Crystal record: Ni2Cu9In9 (P2/m)

The starting structure is that of Cu11In9 (P2/m), with the Cu on one of its sites replaced by Ni.

VASP relaxed the atoms and the lattice in PBE, with PBE PAW potentials (Ni_pv, Cu, In_d), a 520 eV cutoff, Gaussian smearing of 0.1 eV and 4×6×3 k-points along the computed cell's own vectors. The spins are collinear and spin–orbit coupling is left out, so no moment has an orbital part. An atom's moment is the part within a sphere round it, so the atoms' moments needn't add up to the cell's.

Computing times, on virtual CPUs of a shared Intel Xeon server
Method | k-points | Work | Runs | Total CPU time
PBE (VASP) | 4×6×3 | 1 cell of 20 atoms, relaxed | 4 | 4.9 h
A total includes any relaxation, mostly from another method's geometry, and further runs for band edges, spin states, other properties or references, whose cells and meshes can differ.

The PBE formation energy is against the pure elements, each relaxed by the same method, and has no fitted corrections. In a test on known compounds, such values lay typically 0.05 eV per atom from measured enthalpies, and over 0.18 in one case of ten. It doesn't show whether the crystal is stable against other compounds.

The crystal is monoclinic (P2/m). Its 20-atom cell in extended XYZ format, in Å:
20
Lattice="7.3096 0 0.0134 0 4.3608 0 -0.1178 0 10.6629" pbc="T T T"
Ni 6.99 0 7.948
Ni 0.202 0 2.728
Cu 0 0 0
Cu 3.596 2.18 5.338
Cu 3.43 2.18 2.505
Cu 3.762 2.18 8.172
Cu 4.692 0 9.496
Cu 2.5 0 1.18
Cu 1.236 2.18 4.099
Cu 5.956 2.18 6.578
Cu 3.655 2.18 0.007
In 2.077 0 9.142
In 5.115 0 1.534
In 5.864 2.18 3.63
In 1.328 2.18 7.047
In 4.407 0 6.71
In 2.784 0 3.967
In 0.925 2.18 1.295
In 6.267 2.18 9.381
In -0.059 0 5.331

Spin moments in μB, in the same order of atoms:
PBE: 0.00 0.00 0.00 0.00 0.00 0.00 0.00 0.00 0.00 0.00 0.00 0.00 0.00 0.00 0.00 0.00 0.00 0.00 0.00 0.00

Property | Method and value
Net spin moment of the 20-atom cell | PBE gives 0.00 μB
Formation energy | PBE gives −0.040 eV/atom
Volume | PBE gives 16.99 Å³ per atom

In PBE the state given has no atom with a moment of 0.1 μB or more, and no gap or one of under 0.1 eV. Its spins started with sizes of 1.5 μB on Ni. The crystal was first relaxed from a start with parallel spins, and one other pattern of signs was then tried at that geometry. That ended with much the same moments as the first. An order that wasn't tried may lie lower. The relaxation kept the symmetry of the atoms and their starting spins. Any distortions of under 0.02 Å were then averaged out.